Relaxed structures: NbSnS2

In NbSnS2, one Sn atom in 8 was replaced by Mn or In. All runs used one cell of 32 atoms, in which the atoms and the lattice relaxed.

NbSnS2 (P63/mmc), relaxed in r2SCAN (VASP):
{"group": "P6_3/mmc", "cell": {"a": 3.342, "c": 17.466}, "sites": [["Nb", "2d", "1/3", "2/3", 0.75], ["S", "4e", 0, 0, 0.1612], ["Sn", "2a", 0, 0, 0]]}

Mn substituting for Sn in NbSnS2 (P63/mmc), 1 in 8, spin-polarized, relaxed in r2SCAN (VASP):
{"group": "P-3m1", "cell": {"a": 6.659, "c": 17.255}, "sites": [["Mn", "1a", 0, 0, 0], ["Nb", "2d", "1/3", "2/3", 0.7525], ["Nb", "6i", 0.1648, 0.3296, 0.2462], ["S", "2c", 0, 0, 0.1512], ["S", "2c", 0, 0, 0.3366], ["S", "6i", 0.0002, 0.5001, 0.1579], ["S", "6i", 0.0017, 0.5009, 0.3365], ["Sn", "1b", 0, 0, 0.5], ["Sn", "3e", 0, 0.5, 0], ["Sn", "3f", 0, 0.5, 0.5]]}

Mn substituting for Sn in NbSnS2 (P63/mmc), 1 in 8, spin-polarized, relaxed in PBEsol (VASP):
{"group": "P-3m1", "cell": {"a": 6.563, "c": 17.115}, "sites": [["Mn", "1a", 0, 0, 0], ["Nb", "2d", "1/3", "2/3", 0.7529], ["Nb", "6i", 0.1645, 0.329, 0.2454], ["S", "2c", 0, 0, 0.1482], ["S", "2c", 0, 0, 0.337], ["S", "6i", 0, 0.5, 0.8431], ["S", "6i", 0.0025, 0.5012, 0.3368], ["Sn", "1b", 0, 0, 0.5], ["Sn", "3e", 0, 0.5, 0], ["Sn", "3f", 0, 0.5, 0.5]]}

In substituting for Sn in NbSnS2 (P63/mmc), 1 in 8, relaxed in r2SCAN (VASP):
{"group": "P-3m1", "cell": {"a": 6.683, "c": 17.463}, "sites": [["In", "1a", 0, 0, 0], ["Nb", "2d", "1/3", "2/3", 0.7501], ["Nb", "6i", 0.1663, 0.3326, 0.25], ["S", "2c", 0, 0, 0.1617], ["S", "2c", 0, 0, 0.339], ["S", "6i", 0.0002, 0.5001, 0.6613], ["S", "6i", 0.0003, 0.5002, 0.1612], ["Sn", "1b", 0, 0, 0.5], ["Sn", "3e", 0, 0.5, 0], ["Sn", "3f", 0, 0.5, 0.5]]}

In substituting for Sn in NbSnS2 (P63/mmc), 1 in 8, relaxed in PBEsol (VASP):
{"group": "P-3m1", "cell": {"a": 6.592, "c": 17.346}, "sites": [["In", "1a", 0, 0, 0], ["Nb", "2d", "1/3", "2/3", 0.7502], ["Nb", "6i", 0.1664, 0.3328, 0.25], ["S", "2c", 0, 0, 0.1609], ["S", "2c", 0, 0, 0.3397], ["S", "6i", 0.0002, 0.5001, 0.6606], ["S", "6i", 0.0003, 0.5002, 0.1604], ["Sn", "1b", 0, 0, 0.5], ["Sn", "3e", 0, 0.5, 0], ["Sn", "3f", 0, 0.5, 0.5]]}
